Relaxed structures: BaAl2Si2O8

In BaAl2Si2O8, every Ba atom was replaced by Ca, Sr or Pb. Each began in the structure of BaAl2Si2O8, and the atoms and the lattice relaxed within its symmetry.

BaAl2Si2O8 (P-3), relaxed in HSE06 (our DFT code):
{"group": "P-3", "cell": {"a": 5.292, "c": 7.867}, "sites": [["Al", "2d", "1/3", "2/3", 0.2965], ["Ba", "1a", 0, 0, 0], ["O", "2d", "1/3", "2/3", 0.5129], ["O", "6g", 0.0115, 0.4363, 0.7906], ["Si", "2d", "1/3", "2/3", 0.7144]]}

BaAl2Si2O8 (P-3), relaxed in LDA (VASP):
{"group": "P-3", "cell": {"a": 5.258, "c": 7.708}, "sites": [["Al", "2d", "1/3", "2/3", 0.2919], ["Ba", "1a", 0, 0, 0], ["O", "2d", "1/3", "2/3", 0.5125], ["O", "6g", 0.0108, 0.4304, 0.7968], ["Si", "2d", "1/3", "2/3", 0.7187]]}

BaAl2Si2O8 (P-3), relaxed in r2SCAN+rVV10 (our DFT code):
{"group": "P-3", "cell": {"a": 5.288, "c": 7.774}, "sites": [["Al", "2d", "1/3", "2/3", 0.2939], ["Ba", "1a", 0, 0, 0], ["O", "2d", "1/3", "2/3", 0.5129], ["O", "6g", 0.0111, 0.4377, 0.7943], ["Si", "2d", "1/3", "2/3", 0.7171]]}

BaAl2Si2O8 (P-3), relaxed in MS0 (VASP):
{"group": "P-3", "cell": {"a": 5.301, "c": 7.843}, "sites": [["Al", "2d", "1/3", "2/3", 0.2956], ["Ba", "1a", 0, 0, 0], ["O", "2d", "1/3", "2/3", 0.5125], ["O", "6g", 0.0112, 0.4379, 0.7913], ["Si", "2d", "1/3", "2/3", 0.7148]]}

CaAl2Si2O8 (P-3), relaxed in HSE06 (our DFT code):
{"group": "P-3", "cell": {"a": 5.113, "c": 7.398}, "sites": [["Al", "2d", "1/3", "2/3", 0.2833], ["Ca", "1a", 0, 0, 0], ["O", "2d", "1/3", "2/3", 0.5131], ["O", "6g", 0.0135, 0.3919, 0.8053], ["Si", "2d", "1/3", "2/3", 0.727]]}

CaAl2Si2O8 (P-3), relaxed in LDA (VASP):
{"group": "P-3", "cell": {"a": 5.076, "c": 7.258}, "sites": [["Al", "2d", "1/3", "2/3", 0.2784], ["Ca", "1a", 0, 0, 0], ["O", "2d", "1/3", "2/3", 0.5125], ["O", "6g", 0.0131, 0.3855, 0.8109], ["Si", "2d", "1/3", "2/3", 0.731]]}

CaAl2Si2O8 (P-3), relaxed in r2SCAN+rVV10 (our DFT code):
{"group": "P-3", "cell": {"a": 5.099, "c": 7.332}, "sites": [["Al", "2d", "1/3", "2/3", 0.281], ["Ca", "1a", 0, 0, 0], ["O", "2d", "1/3", "2/3", 0.513], ["O", "6g", 0.0134, 0.3896, 0.8079], ["Si", "2d", "1/3", "2/3", 0.729]]}

CaAl2Si2O8 (P-3), relaxed in MS0 (VASP):
{"group": "P-3", "cell": {"a": 5.123, "c": 7.391}, "sites": [["Al", "2d", "1/3", "2/3", 0.2826], ["Ca", "1a", 0, 0, 0], ["O", "2d", "1/3", "2/3", 0.5126], ["O", "6g", 0.0133, 0.3927, 0.8055], ["Si", "2d", "1/3", "2/3", 0.7269]]}

SrAl2Si2O8 (P-3), relaxed in HSE06 (our DFT code):
{"group": "P-3", "cell": {"a": 5.195, "c": 7.642}, "sites": [["Al", "2d", "1/3", "2/3", 0.2904], ["O", "2d", "1/3", "2/3", 0.513], ["O", "6g", 0.0124, 0.4103, 0.7973], ["Si", "2d", "1/3", "2/3", 0.7203], ["Sr", "1a", 0, 0, 0]]}

SrAl2Si2O8 (P-3), relaxed in LDA (VASP):
{"group": "P-3", "cell": {"a": 5.163, "c": 7.51}, "sites": [["Al", "2d", "1/3", "2/3", 0.2862], ["O", "2d", "1/3", "2/3", 0.5125], ["O", "6g", 0.0119, 0.405, 0.8026], ["Si", "2d", "1/3", "2/3", 0.7239], ["Sr", "1a", 0, 0, 0]]}

SrAl2Si2O8 (P-3), relaxed in r2SCAN+rVV10 (our DFT code):
{"group": "P-3", "cell": {"a": 5.184, "c": 7.572}, "sites": [["Al", "2d", "1/3", "2/3", 0.2883], ["O", "2d", "1/3", "2/3", 0.5129], ["O", "6g", 0.0123, 0.4089, 0.8001], ["Si", "2d", "1/3", "2/3", 0.7223], ["Sr", "1a", 0, 0, 0]]}

SrAl2Si2O8 (P-3), relaxed in MS0 (VASP):
{"group": "P-3", "cell": {"a": 5.206, "c": 7.633}, "sites": [["Al", "2d", "1/3", "2/3", 0.2896], ["O", "2d", "1/3", "2/3", 0.5124], ["O", "6g", 0.0123, 0.4117, 0.7975], ["Si", "2d", "1/3", "2/3", 0.7201], ["Sr", "1a", 0, 0, 0]]}

PbAl2Si2O8 (P-3), relaxed in PBEsol (our DFT code):
{"group": "P-3", "cell": {"a": 5.224, "c": 7.619}, "sites": [["Al", "2d", "1/3", "2/3", 0.2885], ["O", "2d", "1/3", "2/3", 0.5127], ["O", "6g", 0.0122, 0.4106, 0.7994], ["Pb", "1a", 0, 0, 0], ["Si", "2d", "1/3", "2/3", 0.7217]]}

PbAl2Si2O8 (P-3), relaxed in r2SCAN (our DFT code):
{"group": "P-3", "cell": {"a": 5.224, "c": 7.616}, "sites": [["Al", "2d", "1/3", "2/3", 0.289], ["O", "2d", "1/3", "2/3", 0.5127], ["O", "6g", 0.0124, 0.4145, 0.7979], ["Pb", "1a", 0, 0, 0], ["Si", "2d", "1/3", "2/3", 0.7209]]}

PbAl2Si2O8 (P-3), relaxed in LDA (VASP):
{"group": "P-3", "cell": {"a": 5.189, "c": 7.495}, "sites": [["Al", "2d", "1/3", "2/3", 0.2854], ["O", "2d", "1/3", "2/3", 0.5123], ["O", "6g", 0.0119, 0.4084, 0.8025], ["Pb", "1a", 0, 0, 0], ["Si", "2d", "1/3", "2/3", 0.724]]}

PbAl2Si2O8 (P-3), relaxed in r2SCAN+rVV10 (our DFT code):
{"group": "P-3", "cell": {"a": 5.214, "c": 7.575}, "sites": [["Al", "2d", "1/3", "2/3", 0.288], ["O", "2d", "1/3", "2/3", 0.5127], ["O", "6g", 0.0122, 0.4136, 0.7994], ["Pb", "1a", 0, 0, 0], ["Si", "2d", "1/3", "2/3", 0.7219]]}

PbAl2Si2O8 (P-3), relaxed in MS0 (VASP):
{"group": "P-3", "cell": {"a": 5.231, "c": 7.612}, "sites": [["Al", "2d", "1/3", "2/3", 0.2887], ["O", "2d", "1/3", "2/3", 0.5124], ["O", "6g", 0.0123, 0.4146, 0.7976], ["Pb", "1a", 0, 0, 0], ["Si", "2d", "1/3", "2/3", 0.7207]]}

SrAl2Si2O8 (P-3), held on the lattice of BaAl2Si2O8, relaxed in HSE06 (our DFT code):
{"group": "P-3", "cell": {"a": 5.292, "c": 7.867}, "sites": [["Al", "2d", "1/3", "2/3", 0.2951], ["O", "2d", "1/3", "2/3", 0.513], ["O", "6g", 0.0128, 0.4204, 0.7908], ["Si", "2d", "1/3", "2/3", 0.7154], ["Sr", "1a", 0, 0, 0]]}

SrAl2Si2O8 (P-3), held on the lattice of BaAl2Si2O8, relaxed in LDA (VASP):
{"group": "P-3", "cell": {"a": 5.258, "c": 7.708}, "sites": [["Al", "2d", "1/3", "2/3", 0.2902], ["O", "2d", "1/3", "2/3", 0.5125], ["O", "6g", 0.0123, 0.4134, 0.7967], ["Si", "2d", "1/3", "2/3", 0.7196], ["Sr", "1a", 0, 0, 0]]}

SrAl2Si2O8 (P-3), held on the lattice of BaAl2Si2O8, relaxed in r2SCAN+rVV10 (our DFT code):
{"group": "P-3", "cell": {"a": 5.288, "c": 7.774}, "sites": [["Al", "2d", "1/3", "2/3", 0.2923], ["O", "2d", "1/3", "2/3", 0.5129], ["O", "6g", 0.0128, 0.4188, 0.7941], ["Si", "2d", "1/3", "2/3", 0.7179], ["Sr", "1a", 0, 0, 0]]}

SrAl2Si2O8 (P-3), held on the lattice of BaAl2Si2O8, relaxed in MS0 (VASP):
{"group": "P-3", "cell": {"a": 5.301, "c": 7.844}, "sites": [["Al", "2d", "1/3", "2/3", 0.2941], ["O", "2d", "1/3", "2/3", 0.5125], ["O", "6g", 0.0126, 0.4214, 0.7914], ["Si", "2d", "1/3", "2/3", 0.7156], ["Sr", "1a", 0, 0, 0]]}
